Computed properties of MgCdI4 (P21/m)

MgCdI4 was built from MgHgI4 (P21/m; itself made from HgI2 by substitution) by replacing Hg by Cd.

Method
GPAW relaxed the cell in PBE+D3(BJ), with GPAW's PBE PAW data sets, plane waves to 550 eV, Gaussian smearing of 0.02 eV, D3(BJ) dispersion. That geometry also served for the hybrid PBE0 (VASP). A copy was also relaxed with the machine-learned potential PET-MAD-S 1.6+D3(BJ).

Computing times, on virtual CPUs of a shared server
Method | k-points | One run
PBE+D3(BJ) (GPAW) | 3×6×2 | 3.1 min on 6 CPUs
TASK (GPAW) | 3×6×2 | 4.2 min on 6 CPUs
PBE0 (VASP) | 2×3×1 | not given
PET-MAD-S 1.6+D3(BJ) | n/a | under 1 s on 1 CPU
One run is the wall time to compute the 12-atom cell from scratch, at fixed geometry with those k-points, plus any analysis of its bands, orbitals and charges, which differs between methods.

Spin-orbit coupling is left out of the properties listed below, though the crystal holds I. The formation energy's elemental references include the I2 molecule.

Structure
{"space_group": "P21/m (No. 11)", "abc_angstrom": [8.655, 4.335, 13.422], "angles": [90, 108.79, 90], "sites": [["Mg", "2e", 0.2497, 0.25, 0.7508], ["I", "2e", 0.817, 0.25, 0.3817], ["I", "2e", 0.0731, 0.25, 0.8873], ["I", "2e", 0.4362, 0.75, 0.114], ["I", "2e", 0.3197, 0.25, 0.3915], ["Cd", "2e", 0.2495, 0.75, 0.251]]}

Stability
At 0 K, PET-MAD-S 1.6+D3(BJ) finds no imaginary vibration in a supercell of 24 atoms.

Properties
Band gap (eV): PBE+D3(BJ) gives 2.45, PBE0 gives 4.22
Formation energy (eV/atom): PBE+D3(BJ) gives −1.076, PET-MAD-S 1.6+D3(BJ) gives −1.175
Volume per atom (Å³): PBE+D3(BJ) gives 39.73, PET-MAD-S 1.6+D3(BJ) gives 40.15
Bulk modulus (GPa): PET-MAD-S 1.6+D3(BJ) gives 12

In PBE+D3(BJ) the gap is nearly direct; the valence edge is mainly I p; the conduction edge is mainly Cd s, I p and I s.